Computed properties of Au2GaGe2 (Cmc21)

This crystal was built from Au2GaSn2 (Cmc21) by replacing Sn by Ge.

Method
Our DFT code relaxed the cell in PBEsol, with our DFT code's soft PAW datasets, plane waves to 420 eV, Gaussian smearing of 0.1 eV. A copy was also relaxed with the hybrid HSE06 (our DFT code), the machine-learned potential SevenNet-l3i5 and r2SCAN (our DFT code).

Computing times, on virtual CPUs of a shared AMD EPYC server
Method | k-points | One run
PBEsol (our DFT code) | 8×8×4 | 1.9 min on 1 CPU
v2-sregTM (VASP) | 8×8×4 | not given
r2SCAN (our DFT code) | 8×8×4 | 78 s on 1 CPU
HSE06 (our DFT code) | 8×8×4 | 98 s on 12 CPUs
HSEsol (our DFT code) | 8×8×4 | 94 s on 12 CPUs
SevenNet-l3i5 | n/a | under 1 s on 1 CPU
One run is the wall time to compute the 10-atom cell from scratch, at fixed geometry with those k-points, plus any analysis of its bands, orbitals and charges, which differs between methods.

HSE06 tends to make a metal's bands too wide and its moments too large, so a GGA is often nearer to measurement. The density of states is a broadened average over interpolated bands, and can be 20% or more from the value at the Fermi level itself.

Structure
The crystal is orthorhombic (Cmc21). Its primitive cell in extended XYZ format, in Å:
10
Lattice="-6.3 0 -2.0904 6.3 0 -2.0904 0 -7.7604 0" pbc="T T T"
Ga -1.819 -4.881 -2.09
Ga 1.819 -1.001 -2.09
Ge -4.773 -5.255 -2.09
Ge 4.773 -1.375 -2.09
Ge -0.753 -7.169 -2.09
Ge 0.753 -3.289 -2.09
Au -5.645 -7.678 -2.09
Au 5.645 -3.798 -2.09
Au -2.958 -0.714 -2.09
Au 2.958 -4.595 -2.09

Properties
Property | PBEsol | HSE06 | SevenNet-l3i5 | r2SCAN
Formation energy (eV/atom) | −0.031 | 0.021 | −0.010 | 0.017
Volume per atom (Å³) | 20.44 | 20.90 | 21.44 | 20.76
Bulk modulus (GPa) | 83 | n/a | 64 | 83
Density of states at E_F (states/eV per atom) | 0.29 | 0.21 | n/a | 0.25
Shear modulus (GPa) | 21 | n/a | 11 | 24
Debye temperature from elasticity (K) | 179 | n/a | 130 | 190
Highest phonon at Γ (cm⁻¹) | 212 | n/a | 178 | 214

It has no band gap in PBEsol. It has none in HSE06 or HSEsol either.

Stability
At 0 K, PBEsol finds no imaginary vibration at the zone centre.